Computed properties of RbKAg8Te3Se3 (Pmm2)

RbKAg8Te3Se3 was built from Cs2Ag8Te3Se3 (Pmm2; itself made from CsCu4Se3 by substitution) by replacing Cs by K, then replacing 50% of the K by Rb in an ordered pattern.

PBEsol: plane-wave DFT, gave the structure
MACE-MPA-0: machine-learned potential, relaxed for itself

Computing times, on virtual CPUs of a shared Intel Xeon (Granite Rapids) server
Method | k-points | One run
PBEsol | 7×3×4 | 5 min on 2 CPUs
r2SCAN | 7×3×4 | 4.7 min on 4 CPUs
MACE-MPA-0 | n/a | under 1 s on 1 CPU
One run is the wall time to compute the 16-atom cell from scratch, at fixed geometry with those k-points, plus any analysis of its bands, orbitals and charges, which differs between methods.

The density of states is a broadened average over interpolated bands, and can be 20% or more from the value at the Fermi level itself.

{"space_group": "Pmm2 (No. 25)", "abc_angstrom": [4.315, 10.522, 8.742], "angles": [90, 90, 90], "sites": [["Se", "2h", 0.5, 0.3279, 0.7549], ["Se", "1a", 0, 0, 0.9806], ["Ag", "2h", 0.5, 0.1655, 0.9911], ["Ag", "2g", 0, 0.1861, 0.7522], ["Ag", "2h", 0.5, 0.179, 0.5137], ["Ag", "2g", 0, 0.1493, 0.238], ["Te", "2h", 0.5, 0.3183, 0.2498], ["Te", "1a", 0, 0, 0.5125], ["Rb", "1b", 0, 0.5, 0.9883], ["K", "1b", 0, 0.5, 0.5192]]}

At 0 K, MACE-MPA-0 finds a vibration that is very soft or unstable.

Formation energy (eV/atom): PBEsol gives −0.268, MACE-MPA-0 gives −0.328
Volume per atom (Å³): PBEsol gives 24.81, MACE-MPA-0 gives 27.08
Density of states within 0.4 eV of E_F (states/eV per atom): PBEsol gives 0.34

It has no band gap in PBEsol, and the states at the Fermi level are mainly Te p, Se p and Ag d.